Relaxed structures: AlBN2

Hydrostatic pressure was applied to AlBN2. The atoms and the lattice relaxed at each pressure.

AlBN2 (Pmn21), relaxed in vdW-DF3-opt1 (Quantum ESPRESSO):
{"group": "Pmn2_1", "cell": {"a": 2.829, "b": 5.042, "c": 4.523}, "sites": [["Al", "2a", 0, 0.0959, 0.4947], ["B", "2a", 0, 0.4173, 0.9962], ["N", "2a", 0, 0.1217, 0.9047], ["N", "2a", 0, 0.4474, 0.3543]]}

AlBN2 (Pmn21), relaxed in LAK (VASP):
{"group": "Pmn2_1", "cell": {"a": 2.842, "b": 5.017, "c": 4.548}, "sites": [["Al", "2a", 0, 0.0942, 0.4971], ["B", "2a", 0, 0.4159, 0.9959], ["N", "2a", 0, 0.1186, 0.9025], ["N", "2a", 0, 0.445, 0.3545]]}

AlBN2 (Pmn21), at 4 GPa, relaxed in r2SCAN (VASP):
{"group": "Pmn2_1", "cell": {"a": 2.814, "b": 5.002, "c": 4.489}, "sites": [["Al", "2a", 0, 0.0959, 0.4944], ["B", "2a", 0, 0.4167, 0.9966], ["N", "2a", 0, 0.1198, 0.9041], ["N", "2a", 0, 0.4469, 0.355]]}

AlBN2 (Pmn21), at 4 GPa, relaxed in PBEsol (Quantum ESPRESSO):
{"group": "Pmn2_1", "cell": {"a": 2.805, "b": 5.03, "c": 4.471}, "sites": [["Al", "2a", 0, 0.0971, 0.4924], ["B", "2a", 0, 0.4181, 0.9965], ["N", "2a", 0, 0.1226, 0.9061], ["N", "2a", 0, 0.4489, 0.355]]}

AlBN2 (Pmn21), at 4 GPa, relaxed in vdW-DF3-opt1 (Quantum ESPRESSO):
{"group": "Pmn2_1", "cell": {"a": 2.812, "b": 5.028, "c": 4.492}, "sites": [["Al", "2a", 0, 0.0965, 0.4937], ["B", "2a", 0, 0.4178, 0.9964], ["N", "2a", 0, 0.1221, 0.9052], ["N", "2a", 0, 0.448, 0.3548]]}

AlBN2 (Pmn21), at 4 GPa, relaxed in LAK (VASP):
{"group": "Pmn2_1", "cell": {"a": 2.826, "b": 5.001, "c": 4.52}, "sites": [["Al", "2a", 0, 0.0947, 0.4963], ["B", "2a", 0, 0.4163, 0.996], ["N", "2a", 0, 0.1189, 0.9029], ["N", "2a", 0, 0.4455, 0.3548]]}

AlBN2 (Pmn21), at 8 GPa, relaxed in r2SCAN (VASP):
{"group": "Pmn2_1", "cell": {"a": 2.799, "b": 4.989, "c": 4.46}, "sites": [["Al", "2a", 0, 0.0964, 0.4934], ["B", "2a", 0, 0.4171, 0.9967], ["N", "2a", 0, 0.1201, 0.9045], ["N", "2a", 0, 0.4474, 0.3554]]}

AlBN2 (Pmn21), at 8 GPa, relaxed in PBEsol (Quantum ESPRESSO):
{"group": "Pmn2_1", "cell": {"a": 2.79, "b": 5.017, "c": 4.441}, "sites": [["Al", "2a", 0, 0.0976, 0.4912], ["B", "2a", 0, 0.4185, 0.9967], ["N", "2a", 0, 0.1229, 0.9066], ["N", "2a", 0, 0.4495, 0.3555]]}

AlBN2 (Pmn21), at 8 GPa, relaxed in vdW-DF3-opt1 (Quantum ESPRESSO):
{"group": "Pmn2_1", "cell": {"a": 2.797, "b": 5.014, "c": 4.463}, "sites": [["Al", "2a", 0, 0.097, 0.4926], ["B", "2a", 0, 0.4182, 0.9965], ["N", "2a", 0, 0.1224, 0.9057], ["N", "2a", 0, 0.4485, 0.3552]]}

AlBN2 (Pmn21), at 8 GPa, relaxed in LAK (VASP):
{"group": "Pmn2_1", "cell": {"a": 2.811, "b": 4.987, "c": 4.492}, "sites": [["Al", "2a", 0, 0.0952, 0.4955], ["B", "2a", 0, 0.4167, 0.9961], ["N", "2a", 0, 0.1192, 0.9033], ["N", "2a", 0, 0.446, 0.3551]]}

AlBN2 (Pmn21), at 12 GPa, relaxed in r2SCAN (VASP):
{"group": "Pmn2_1", "cell": {"a": 2.785, "b": 4.977, "c": 4.433}, "sites": [["Al", "2a", 0, 0.0969, 0.4923], ["B", "2a", 0, 0.4174, 0.9969], ["N", "2a", 0, 0.1205, 0.905], ["N", "2a", 0, 0.4479, 0.3558]]}

AlBN2 (Pmn21), at 12 GPa, relaxed in PBEsol (Quantum ESPRESSO):
{"group": "Pmn2_1", "cell": {"a": 2.775, "b": 5.007, "c": 4.411}, "sites": [["Al", "2a", 0, 0.0982, 0.4898], ["B", "2a", 0, 0.4188, 0.9969], ["N", "2a", 0, 0.1233, 0.9072], ["N", "2a", 0, 0.45, 0.3561]]}

AlBN2 (Pmn21), at 12 GPa, relaxed in vdW-DF3-opt1 (Quantum ESPRESSO):
{"group": "Pmn2_1", "cell": {"a": 2.782, "b": 5.002, "c": 4.434}, "sites": [["Al", "2a", 0, 0.0975, 0.4914], ["B", "2a", 0, 0.4185, 0.9967], ["N", "2a", 0, 0.1227, 0.9062], ["N", "2a", 0, 0.449, 0.3556]]}

AlBN2 (Pmn21), at 12 GPa, relaxed in LAK (VASP):
{"group": "Pmn2_1", "cell": {"a": 2.796, "b": 4.974, "c": 4.466}, "sites": [["Al", "2a", 0, 0.0956, 0.4946], ["B", "2a", 0, 0.4171, 0.9963], ["N", "2a", 0, 0.1195, 0.9037], ["N", "2a", 0, 0.4465, 0.3554]]}

AlBN2 (Pmn21), at 16 GPa, relaxed in r2SCAN (VASP):
{"group": "Pmn2_1", "cell": {"a": 2.772, "b": 4.967, "c": 4.406}, "sites": [["Al", "2a", 0, 0.0973, 0.4912], ["B", "2a", 0, 0.4178, 0.9971], ["N", "2a", 0, 0.1208, 0.9055], ["N", "2a", 0, 0.4484, 0.3563]]}

AlBN2 (Pmn21), at 16 GPa, relaxed in PBEsol (Quantum ESPRESSO):
{"group": "Pmn2_1", "cell": {"a": 2.762, "b": 4.997, "c": 4.382}, "sites": [["Al", "2a", 0, 0.0987, 0.4885], ["B", "2a", 0, 0.4191, 0.9971], ["N", "2a", 0, 0.1236, 0.9078], ["N", "2a", 0, 0.4505, 0.3566]]}

AlBN2 (Pmn21), at 16 GPa, relaxed in vdW-DF3-opt1 (Quantum ESPRESSO):
{"group": "Pmn2_1", "cell": {"a": 2.768, "b": 4.991, "c": 4.406}, "sites": [["Al", "2a", 0, 0.098, 0.4902], ["B", "2a", 0, 0.4189, 0.9969], ["N", "2a", 0, 0.123, 0.9067], ["N", "2a", 0, 0.4495, 0.3561]]}

AlBN2 (Pmn21), at 16 GPa, relaxed in LAK (VASP):
{"group": "Pmn2_1", "cell": {"a": 2.783, "b": 4.962, "c": 4.439}, "sites": [["Al", "2a", 0, 0.0961, 0.4936], ["B", "2a", 0, 0.4175, 0.9965], ["N", "2a", 0, 0.1198, 0.9041], ["N", "2a", 0, 0.447, 0.3558]]}
